Tl2MgH2F2 (I4/mmm)

This crystal was derived from K2MgH2F2 (I4/mmm; itself made from K2MgH4 by substitution) by replacing K by Tl.

Method
The geometry is from PBEsol (VASP, 520 eV cutoff) under symmetry constraints. Values from the machine-learned potential SevenNet-l3i5 follow a separate relaxation.

Computing times, on virtual CPUs of a shared server
Method | k-points | One run
PBEsol (VASP) | 9×9×9 | 3.9 min on 1 CPU
r2SCAN (VASP) | 9×9×9 | 9.1 min on 2 CPUs
SevenNet-l3i5 | n/a | 2.2 s on 1 CPU
One run is the wall time to compute the 7-atom cell from scratch, at fixed geometry with those k-points, plus any analysis of its bands, orbitals and charges, which differs between methods.

A machine-learned potential finds that this structure, once disturbed, distorts and gains at least 37 meV per atom. The density of states is a broadened average over interpolated bands, and can be 20% or more from the value at the Fermi level itself.

Properties
Formation energy (eV/atom): PBEsol gives −1.174, SevenNet-l3i5 gives −1.217
Volume per atom (Å³): PBEsol gives 15.49, SevenNet-l3i5 gives 16.99
Bulk modulus (GPa): SevenNet-l3i5 gives 31
Density of states at E_F (states/eV per atom): PBEsol gives 0.09
Highest phonon at Γ (cm⁻¹): SevenNet-l3i5 gives 1100

It has no band gap in PBEsol, and the states at the Fermi level are mainly H s and Tl p.

Stability
At 0 K, PBEsol in the program GPAW finds it unstable, with imaginary vibration at the zone centre (down to 106i cm⁻¹).

Structure
The crystal is tetragonal (I4/mmm). Its primitive cell in extended XYZ format, in Å:
7
Lattice="0 -3.879 0 -3.879 0 0 1.9395 -1.9395 -7.2044" pbc="T T T"
H 0 -3.879 -2.067
H -1.94 -1.94 -5.138
F -1.94 0 0
F 0 -1.94 0
Mg 0 0 0
Tl 0 -3.879 -4.922
Tl -1.94 -1.94 -2.283